Tetragonal CuGaSb from first principles

This crystal was built from AgInSb (Fmm2; itself made from In by substitution) by replacing Ag by Cu, then replacing In by Ga.

Method
Structure relaxed by r2SCAN+D3(BJ) in our DFT code. Also run on that structure: the hybrid HSE06+D3(BJ) (our DFT code). Relaxed separately: rVV10 (our DFT code).

Computing times, on virtual CPUs of a shared AMD EPYC server
Method | k-points | One run
r2SCAN+D3(BJ) (our DFT code) | 12×12×12 | 59 s on 1 CPU
r2SCAN+D3(BJ) (GPAW) | 12×12×12 | not given
rVV10 (our DFT code) | 12×12×12 | 49 s on 1 CPU
r2SCAN+SOC (our DFT code) | 12×12×12 | 2.3 min on 1 CPU
TASK (VASP) | 12×12×12 | not given
HSE06+D3(BJ) (our DFT code) | 10×10×10 | 2 min on 6 CPUs
RPA@r2SCAN (VASP) | n/a | not given
One run is the wall time to compute the 3-atom cell from scratch, at fixed geometry with those k-points, plus any analysis of its bands, orbitals and charges, which differs between methods. The RPA's time for a cell covers about twenty starts of its program, on the primitive cell and several k-meshes, which count as one run.

A machine-learned potential finds that this structure, once disturbed, distorts and gains at least 101 meV per atom. The Fermi velocity is from interpolated bands, which at times puts it 10 to 20% too low. HSE06+D3(BJ) tends to make a metal's bands too wide and its moments too large, so a GGA is often nearer to measurement. The density of states is a broadened average over interpolated bands, and can be 20% or more from the value at the Fermi level itself.

Structure
{"space_group": "I4mm (No. 107)", "abc_angstrom": [3.026, 3.026, 12.184], "angles": [90, 90, 90], "sites": [["Cu", "2a", 0, 0, 0.3206], ["Ga", "2a", 0, 0, 0.6995], ["Sb", "2a", 0, 0, 0.9799]]}

Properties
Property | r2SCAN+D3(BJ) | HSE06+D3(BJ) | rVV10
Formation energy (eV/atom) | 0.259 | n/a | 0.190
Volume per atom (Å³) | 18.60 | n/a | 20.49
Density of states at E_F (states/eV per atom) | 0.38 | 0.33 | 0.41
Highest phonon at Γ (cm⁻¹) | n/a | n/a | 118
Mean Fermi velocity (10⁵ m/s) | 9.4 | 10.5 | 8.3

It has no band gap in r2SCAN+D3(BJ). It has none in HSE06+D3(BJ) either.

Stability
At 0 K, rVV10 finds it unstable, with imaginary vibration at the zone centre (down to 27i cm⁻¹). In r2SCAN+D3(BJ) it is unstable against its elements. The RPA's numerical error is about 5 meV per atom in a crystal with a clear gap and 15 in one without, or at times three times that, so it doesn't resolve smaller differences. In RPA@r2SCAN (VASP), at the r2SCAN+D3(BJ) geometry, this crystal's formation energy from the elements is 0.197 eV/atom.